Magnetic moments of Rb4K2Mn2O5 (P42/mnm)

The starting structure is that of Rb2K4Co2O5 (P42/mnm), with Co replaced by Mn, and the K on one of its sites replaced by Rb.

Method
VASP relaxed the atoms and the lattice in PBE+U, with PBE PAW potentials (O, K_sv, Mn_pv, Rb_sv), a 520 eV cutoff, Gaussian smearing of 0.05 eV, U = 3.9 eV on Mn d and 3×3×2 k-points along the computed cell's own vectors. r2SCAN was run once at that geometry, with no U, from the same starting spins. The spins are collinear and spin–orbit coupling is left out, so no moment has an orbital part. An atom's moment is the part within a sphere round it, so the atoms' moments needn't add up to the cell's. In a test, such moments on V to Ni lay typically 0.2 to 0.4 μB from measured ordered moments. In a test, a search of spin orders like the one below ended with antiparallel spins for three in four known antiferromagnets, and with parallel ones for seven in eight ferromagnets.

Computing times, on virtual CPUs of a shared server
Method | k-points | Work | Runs | Total CPU time
PBE+U (VASP) | 3×3×2 | 1 cell of 26 atoms, relaxed | 6 | 3.6 h
r2SCAN (VASP) | 3×3×2 | 1 cell of 26 atoms, fixed geometry | 1 | 66 min
A total includes any relaxation, mostly from another method's geometry, and further runs for band edges, spin states, other properties or references, whose cells and meshes can differ.

The PBE+U formation energy is against the pure elements, each relaxed by the same method but with no U on Mn. It includes the fitted corrections of Wang et al. (2021) that the Materials Project uses: −0.687 eV for each O and −1.668 eV for each Mn. In a test on known compounds, such values lay typically 0.05 eV per atom from measured enthalpies, and over 0.18 in one case of ten. It doesn't show whether the crystal is stable against other compounds.

Results
Net spin moment of the 26-atom cell: PBE+U gives 0.00 μB, r2SCAN gives 0.00 μB
Formation energy: PBE+U gives −1.487 eV/atom
Volume: PBE+U gives 23.74 Å³ per atom

In PBE+U the state given has antiparallel spins that cancel, and a gap at the computed k-points. Its spins started with sizes of 5 μB on Mn. The crystal was first relaxed from a start with parallel spins, and two other patterns of signs were then tried at that geometry. The lower lay 31 meV per atom of Mn below the first state, so it was relaxed in its turn and is the one given. The first had parallel spins, with a net moment of 19.89 μB for this cell. An order that wasn't tried may lie lower. The relaxation kept the symmetry of the atoms and their starting spins. Any distortions of under 0.02 Å were then averaged out.

Structure
The crystal is tetragonal (P42/mnm). Its 26-atom cell in JSON:
{"lattice_angstrom": [[6.9801, 0.0, 0.0], [0.0, 6.9801, 0.0], [0.0, 0.0, 12.6705]], "species": ["O", "O", "O", "O", "O", "O", "O", "O", "O", "O", "K", "K", "K", "K", "Mn", "Mn", "Mn", "Mn", "Rb", "Rb", "Rb", "Rb", "Rb", "Rb", "Rb", "Rb"], "fractional": [[0.0, 0.0, 0.5], [0.5, 0.5, 0.0], [0.2897, 0.2897, 0.361], [0.7103, 0.7103, 0.361], [0.2897, 0.2897, 0.639], [0.7897, 0.2103, 0.861], [0.2103, 0.7897, 0.861], [0.2103, 0.7897, 0.139], [0.7103, 0.7103, 0.639], [0.7897, 0.2103, 0.139], [0.0, 0.5, 0.25], [0.0, 0.5, 0.75], [0.5, 0.0, 0.25], [0.5, 0.0, 0.75], [0.7027, 0.2973, 0.0], [0.2027, 0.2027, 0.5], [0.7973, 0.7973, 0.5], [0.2973, 0.7027, 0.0], [0.5, 0.5, 0.779], [0.0, 0.0, 0.279], [0.0, 0.0, 0.721], [0.5, 0.5, 0.221], [0.8249, 0.8249, 0.0], [0.6751, 0.3249, 0.5], [0.3249, 0.6751, 0.5], [0.1751, 0.1751, 0.0]]}

Spin moments in μB, in the same order of atoms:
PBE+U: 0.00 0.00 0.02 −0.02 0.02 0.02 −0.02 −0.02 −0.02 0.02 0.00 0.00 0.00 0.00 4.40 4.40 −4.40 −4.40 0.00 0.00 0.00 0.00 0.00 0.00 0.00 0.00
r2SCAN: 0.00 0.00 0.06 −0.06 0.06 0.06 −0.06 −0.06 −0.06 0.06 0.00 0.00 0.00 0.00 4.22 4.22 −4.22 −4.22 0.00 0.00 0.00 0.00 0.00 0.00 0.00 0.00